Relaxed structures: Ga3BP4

In Ga3BP4, a fraction x of the Ga atoms was replaced by In. Every composition used one cell of 8 atoms with 3 of these sites, and the atoms and the lattice relaxed.

Ga3BP4 (Pmm2), relaxed in PBEsol (VASP):
{"group": "Pmm2", "cell": {"a": 3.655, "b": 7.368, "c": 5.247}, "sites": [["B", "1c", 0.5, 0, 0.5098], ["Ga", "1d", 0.5, 0.5, 0.4972], ["Ga", "2g", 0, 0.2304, 0.0012], ["P", "1a", 0, 0, 0.3072], ["P", "1b", 0, 0.5, 0.227], ["P", "2h", 0.5, 0.2208, 0.7282]]}

InGa2BP4 (Pm), relaxed in r2SCAN (VASP):
{"group": "Pm", "cell": {"a": 5.419, "b": 3.734, "c": 7.531, "beta": 90.1}, "sites": [["B", "1b", 0.4876, 0.5, 0.9918], ["Ga", "1a", 0.9984, 0, 0.7702], ["Ga", "1b", 0.5049, 0.5, 0.5067], ["In", "1a", 0.9979, 0, 0.2316], ["P", "1a", 0.686, 0, 0.986], ["P", "1a", 0.7612, 0, 0.5139], ["P", "1b", 0.2626, 0.5, 0.7785], ["P", "1b", 0.3014, 0.5, 0.2213]]}

InGa2BP4 (Pm), relaxed in PBEsol (VASP):
{"group": "Pm", "cell": {"a": 5.401, "b": 3.714, "c": 7.503, "beta": 90.09}, "sites": [["B", "1b", 0.4886, 0.5, 0.9917], ["Ga", "1a", 0.9985, 0, 0.7713], ["Ga", "1b", 0.5044, 0.5, 0.5068], ["In", "1a", 0.9973, 0, 0.2305], ["P", "1a", 0.6832, 0, 0.9858], ["P", "1a", 0.7624, 0, 0.5139], ["P", "1b", 0.2634, 0.5, 0.7793], ["P", "1b", 0.3022, 0.5, 0.2208]]}

InGa2BP4 (Pm), relaxed in HSE06 (VASP):
{"group": "Pm", "cell": {"a": 5.425, "b": 3.728, "c": 7.524, "beta": 90.08}, "sites": [["B", "1b", 0.4881, 0.5, 0.992], ["Ga", "1a", 0.9984, 0, 0.7708], ["Ga", "1b", 0.5047, 0.5, 0.5066], ["In", "1a", 0.9977, 0, 0.2309], ["P", "1a", 0.6849, 0, 0.9864], ["P", "1a", 0.7619, 0, 0.5135], ["P", "1b", 0.2635, 0.5, 0.7794], ["P", "1b", 0.3008, 0.5, 0.2205]]}

In2GaBP4 (Pmm2), relaxed in r2SCAN (VASP):
{"group": "Pmm2", "cell": {"a": 3.804, "b": 7.634, "c": 5.602}, "sites": [["B", "1c", 0.5, 0, 0.514], ["Ga", "1d", 0.5, 0.5, 0.4931], ["In", "2g", 0, 0.2298, 0.0009], ["P", "1a", 0, 0, 0.3238], ["P", "1b", 0, 0.5, 0.2506], ["P", "2h", 0.5, 0.2217, 0.7084]]}

In2GaBP4 (Pmm2), relaxed in PBEsol (VASP):
{"group": "Pmm2", "cell": {"a": 3.781, "b": 7.602, "c": 5.579}, "sites": [["B", "1c", 0.5, 0, 0.5128], ["Ga", "1d", 0.5, 0.5, 0.4936], ["In", "2g", 0, 0.2287, 0.0012], ["P", "1a", 0, 0, 0.3268], ["P", "1b", 0, 0.5, 0.2493], ["P", "2h", 0.5, 0.2211, 0.7075]]}

In3BP4 (Pmm2), relaxed in PBEsol (VASP):
{"group": "Pmm2", "cell": {"a": 3.858, "b": 7.838, "c": 5.618}, "sites": [["B", "1c", 0.5, 0, 0.5177], ["In", "1d", 0.5, 0.5, 0.497], ["In", "2g", 0, 0.2207, 0.003], ["P", "1a", 0, 0, 0.3321], ["P", "1b", 0, 0.5, 0.2147], ["P", "2h", 0.5, 0.2089, 0.7162]]}
